Relaxed structures: K16Au4TeCl11

A second Te atom was put on Cl sites at different distances from the first, in Te-doped K4AuCl3. All runs used one cell of 32 atoms, in which the atoms and the lattice relaxed.

K16Au4TeCl11 (I4/mmm), spin-polarized, relaxed in r2SCAN:
{"group": "I4/mmm", "cell": {"a": 12.898, "c": 12.94}, "sites": [["Au", "8h", 0.2486, 0.2486, 0.5], ["Cl", "2a", 0, 0, 0], ["Cl", "4c", 0, 0.5, 0], ["Cl", "16n", 0, 0.2531, 0.2466], ["K", "4d", 0, 0.5, 0.25], ["K", "4e", 0, 0, 0.2368], ["K", "8f", 0.25, 0.25, 0.25], ["K", "8i", 0, 0.2499, 0], ["K", "8j", 0, 0.265, 0.5], ["Te", "2b", 0, 0, 0.5]]}

K16Au4TeCl11 (I4/mmm), spin-polarized, relaxed in PBEsol:
{"group": "I4/mmm", "cell": {"a": 12.788, "c": 12.84}, "sites": [["Au", "8h", 0.248, 0.248, 0.5], ["Cl", "2a", 0, 0, 0], ["Cl", "4c", 0, 0.5, 0], ["Cl", "16n", 0, 0.2531, 0.2463], ["K", "4d", 0, 0.5, 0.25], ["K", "4e", 0, 0, 0.2372], ["K", "8f", 0.25, 0.25, 0.25], ["K", "8i", 0, 0.2499, 0], ["K", "8j", 0, 0.2651, 0.5], ["Te", "2b", 0, 0, 0.5]]}

K8Au2TeCl5 (Fmm2), close pair, relaxed in r2SCAN:
{"group": "Fmm2", "cell": {"a": 12.995, "b": 17.671, "c": 18.984}, "sites": [["Au", "8b", 0.25, 0.25, 0.0031], ["Au", "8d", 0.2492, 0, 0.2532], ["Cl", "8b", 0.25, 0.25, 0.2467], ["Cl", "8c", 0, 0.1302, 0.6251], ["Cl", "8c", 0, 0.1318, 0.8659], ["Cl", "8c", 0, 0.1346, 0.3864], ["Cl", "8d", 0.2407, 0, 0.4907], ["K", "4a", 0, 0, 0.2909], ["K", "4a", 0, 0, 0.5031], ["K", "4a", 0, 0, 0.7475], ["K", "4a", 0, 0, 0.9665], ["K", "8c", 0, 0.2425, 0.9999], ["K", "8c", 0, 0.2446, 0.2515], ["K", "16e", 0.2377, 0.1201, 0.6237], ["K", "16e", 0.2499, 0.129, 0.3735], ["Te", "8c", 0, 0.0792, 0.1289]]}

K8Au2TeCl5 (started in Fmm2), close pair, relaxed in PBEsol:
{"group": "Cm", "cell": {"a": 17.533, "b": 12.86, "c": 12.863, "beta": 132.96}, "sites": [["Au", "4b", 0.2478, 0.25, 0.4956], ["Au", "4b", 0.2488, 0.2538, 0.9977], ["Cl", "2a", 0.0028, 0, 0.7674], ["Cl", "2a", 0.0052, 0.5, 0.2496], ["Cl", "2a", 0.2443, 0, 0.2496], ["Cl", "2a", 0.248, 0.5, 0.7261], ["Cl", "2a", 0.2646, 0, 0.7674], ["Cl", "2a", 0.4781, 0, 0.7261], ["Cl", "4b", 0.0033, 0.25, 0.0066], ["Cl", "4b", 0.0095, 0.2588, 0.5189], ["K", "2a", 0.0026, 0.5, 0.9951], ["K", "2a", 0.0318, 0, 0.5636], ["K", "2a", 0.2076, 0.5, 0.9153], ["K", "2a", 0.2424, 0, 0.5003], ["K", "2a", 0.2525, 0, 0.0049], ["K", "2a", 0.2579, 0.5, 0.5003], ["K", "2a", 0.4925, 0.5, 0.9951], ["K", "2a", 0.4963, 0, 0.4927], ["K", "4b", 0.2556, 0.25, 0.7545], ["K", "4b", 0.2561, 0.2378, 0.2536], ["K", "4b", 0.4976, 0.2378, 0.2536], ["K", "4b", 0.4989, 0.25, 0.7545], ["Te", "2a", 0.2899, 0.5, 0.2383], ["Te", "2a", 0.4484, 0.5, 0.2383]]}

K8Au2TeCl5 (Cmmm), far pair, spin-polarized, relaxed in r2SCAN:
{"group": "Cmmm", "cell": {"a": 13.015, "b": 13.072, "c": 6.504}, "sites": [["Au", "4h", 0.2482, 0, 0.5], ["Cl", "2b", 0, 0.5, 0], ["Cl", "4e", 0.25, 0.25, 0], ["Cl", "4j", 0, 0.2568, 0.5], ["K", "2c", 0, 0.5, 0.5], ["K", "2d", 0, 0, 0.5], ["K", "4f", 0.25, 0.25, 0.5], ["K", "4g", 0.2354, 0.5, 0], ["K", "4i", 0, 0.2628, 0], ["Te", "2a", 0, 0, 0]]}

K8Au2TeCl5 (Cmmm), far pair, spin-polarized, relaxed in PBEsol:
{"group": "Cmmm", "cell": {"a": 12.898, "b": 12.961, "c": 6.443}, "sites": [["Au", "4h", 0.2474, 0, 0.5], ["Cl", "2b", 0, 0.5, 0], ["Cl", "4e", 0.25, 0.25, 0], ["Cl", "4j", 0, 0.257, 0.5], ["K", "2c", 0, 0.5, 0.5], ["K", "2d", 0, 0, 0.5], ["K", "4f", 0.25, 0.25, 0.5], ["K", "4g", 0.2355, 0.5, 0], ["K", "4i", 0, 0.2625, 0], ["Te", "2a", 0, 0, 0]]}
